Ti2Nb4NiRu5 (I4/mmm)

This crystal was built from TiTa2Ru3 (P4/mmm) by replacing Ta by Nb, then replacing 16.7% of the Ru by Ni in an ordered pattern.

Method
Structure relaxed by r2SCAN in a DFT program. Relaxed separately: PBEsol and the machine-learned potential PET-OMat-S.

Computing times, on virtual CPUs of a shared Intel Xeon server
Method | k-points | One run
r2SCAN | 7×7×7 | 2.1 min on 1 CPU
PBEsol | 7×7×7 | 70 s on 1 CPU
PET-OMat-S | n/a | under 1 s on 1 CPU
One run is the wall time to compute the 12-atom cell from scratch, at fixed geometry with those k-points, plus any analysis of its bands, orbitals and charges, which differs between methods.

A machine-learned potential finds that this structure, once disturbed, distorts and gains at least 13 meV per atom. The properties listed below are for a state with no moment on Ni. The density of states is a broadened average over interpolated bands, and can be 20% or more from the value at the Fermi level itself.

Properties
Property | r2SCAN | PBEsol | PET-OMat-S
Formation energy (eV/atom) | −0.409 | −0.356 | −0.344
Volume per atom (Å³) | 15.08 | 14.79 | 15.38
Bulk modulus (GPa) | n/a | 239 | 209
Density of states within 0.4 eV of E_F (states/eV per atom) | 0.79 | 0.83 | n/a
Shear modulus (GPa) | n/a | 72 | 59
Debye temperature from elasticity (K) | n/a | 374 | 340

It has no band gap in r2SCAN, and the states at the Fermi level are mainly Nb d and Ru d.

Stability
At 0 K, PBEsol finds no imaginary vibration at the zone centre, though PET-OMat-S finds it unstable, with imaginary vibration in a supercell of 48 atoms (down to 102i cm⁻¹).

Structure
The crystal is tetragonal (I4/mmm). Its primitive cell in extended XYZ format, in Å:
12
Lattice="-3.0402 3.0402 0 -3.0402 -3.0402 0 3.0402 0 9.7882" pbc="T T T"
Ti 0 0 0
Ti -3.04 0 0
Ni -1.52 -1.52 4.894
Ru -1.52 1.52 4.894
Ru -1.52 -1.52 1.519
Ru -1.52 1.52 1.521
Ru -1.52 -1.52 8.27
Ru -1.52 1.52 8.267
Nb 0 0 3.223
Nb -3.04 0 3.223
Nb 0 0 6.565
Nb -3.04 0 6.565